Monoclinic RbK3Ga4H4 from first principles

RbK3Ga4H4 was built from KGaH (R-3m) by replacing 25% of the K by Rb in an ordered pattern.

VASP relaxed the cell in r2SCAN, with PBE PAW potentials (H, K_sv, Ga_d, Rb_sv), a 520 eV cutoff, Gaussian smearing of 0.02 eV. A copy was also relaxed with PBEsol (VASP), the machine-learned potential SevenNet-l3i5+D3(BJ) and SOGGA (VASP).

Computing times, on virtual CPUs of a shared Intel Xeon server
Method | k-points | One run
r2SCAN (VASP) | 5×4×3 | not given
r2SCAN (GPAW) | 5×4×3 | 3 min on 2 CPUs
PBEsol (VASP) | 5×4×3 | not given
SOGGA (VASP) | 5×4×3 | not given
HSE06 (VASP) | 3×2×2 | not given
SevenNet-l3i5+D3(BJ) | n/a | under 1 s on 1 CPU
One run is the wall time to compute the 12-atom cell from scratch, at fixed geometry with those k-points, plus any analysis of its bands, orbitals and charges, which differs between methods.

SOGGA is a GGA for solids, which keeps the gradient expansion to second order.

data_RbK3Ga4H4
_symmetry_space_group_name_H-M 'Pm'
_symmetry_Int_Tables_number 6
_cell_length_a 7.456
_cell_length_b 4.734
_cell_length_c 8.135
_cell_angle_alpha 90
_cell_angle_beta 111.16
_cell_angle_gamma 90
loop_
_atom_site_label
_atom_site_fract_x
_atom_site_fract_y
_atom_site_fract_z
H1 0.7221 0.5 0.7405
H2 0.7225 0 0.2404
H3 0.2726 0 0.7653
H4 0.2746 0.5 0.2511
Rb1 0.3088 0.5 0.6038
K1 0.29 0 0.0979
K2 0.7083 0 0.9034
K3 0.7101 0.5 0.4004
Ga1 0.9695 0.5 0.8217
Ga2 0.9727 0 0.3224
Ga3 0.0237 0 0.6784
Ga4 0.0251 0.5 0.1744

Rb has 4 H at 2.77 to 2.87 Å.

At 0 K, SevenNet-l3i5+D3(BJ) finds no imaginary vibration in a supercell of 24 atoms.

Formation energy (eV/atom): r2SCAN gives −0.241, PBEsol gives −0.191, SevenNet-l3i5+D3(BJ) gives −0.250, SOGGA gives −0.162
Volume per atom (Å³): r2SCAN gives 22.32, PBEsol gives 21.82, SevenNet-l3i5+D3(BJ) gives 21.73, SOGGA gives 21.63
Bulk modulus (GPa): SevenNet-l3i5+D3(BJ) gives 32

It has no band gap in r2SCAN.